Monoclinic La8Te11S from first principles

La8Te11S was modelled from Sc2Te3 (Fddd) by replacing Sc by La, then replacing 8.33% of the Te by S in an ordered pattern.

Structure relaxed by HSE06 in the program VASP. Relaxed separately: r2SCAN (VASP) and the machine-learned potential PET-OMat-S+D3(BJ).

Computing times, on virtual CPUs of a shared Intel Xeon server
Method | k-points | One run
HSE06 (VASP) | 2×2×2 | 13 min on 16 CPUs
r2SCAN (VASP) | 3×3×3 | 23 min on 16 CPUs
MVS (VASP) | 3×3×3 | 19 min on 6 CPUs
PET-OMat-S+D3(BJ) | n/a | under 1 s on 1 CPU
One run is the wall time to compute the 20-atom cell from scratch, at fixed geometry with those k-points, plus any analysis of its bands, orbitals and charges, which differs between methods. Semilocal runs correct the energies, forces and stresses of HSE06 (VASP) for a coarse k-mesh, and a single run's time leaves them out.

Spin-orbit coupling is left out of the properties listed below, though the crystal holds Te. The formation energy's elemental references include the S8 molecule. The HSE06 k-mesh is coarse, which can put its gap about 0.1 eV off.

Monoclinic, C2 (No. 5), with a = 12.688 Å, b = 9.324 Å, c = 15.089 Å, β = 114.7°
La 4c (0.4192, 0.252, 0.3373), 4c (0.0843, 0.496, 0.1694), 4c (0.2535, 0.748, 0.0073), 4c (0.2360, 0.495, 0.5067)
S 2b (0, 0.555, 1/2)
Te 2a (0, 0.736, 0), 2b (0, 0.996, 1/2), 2a (0, 0.257, 0), 4c (0.1664, 0.255, 0.3396), 4c (0.3322, 0.487, 0.1619), 4c (0.3271, 0.235, 0.6602), 4c (0.3299, 0.010, 0.1635)

At 0 K, PET-OMat-S+D3(BJ) finds no imaginary vibration in a supercell of 80 atoms. Its HSE06 energy of mixing from La2Te3 and La2S3 in the Fddd structure is +10 meV/atom.

Method | Band gap (eV) | Formation energy (eV/atom) | Volume per atom (Å³) | Bulk modulus (GPa)
HSE06 | 1.69 | −1.846 | 40.54 | n/a
r2SCAN | 1.48 | −1.876 | 40.88 | n/a
PET-OMat-S+D3(BJ) | n/a | −1.538 | 38.65 | 29

In HSE06 the gap is indirect; the valence edge is mainly Te p; the conduction edge is mainly La d. PBEsol in the program VASP disagrees on the band gap, giving 0.99 eV.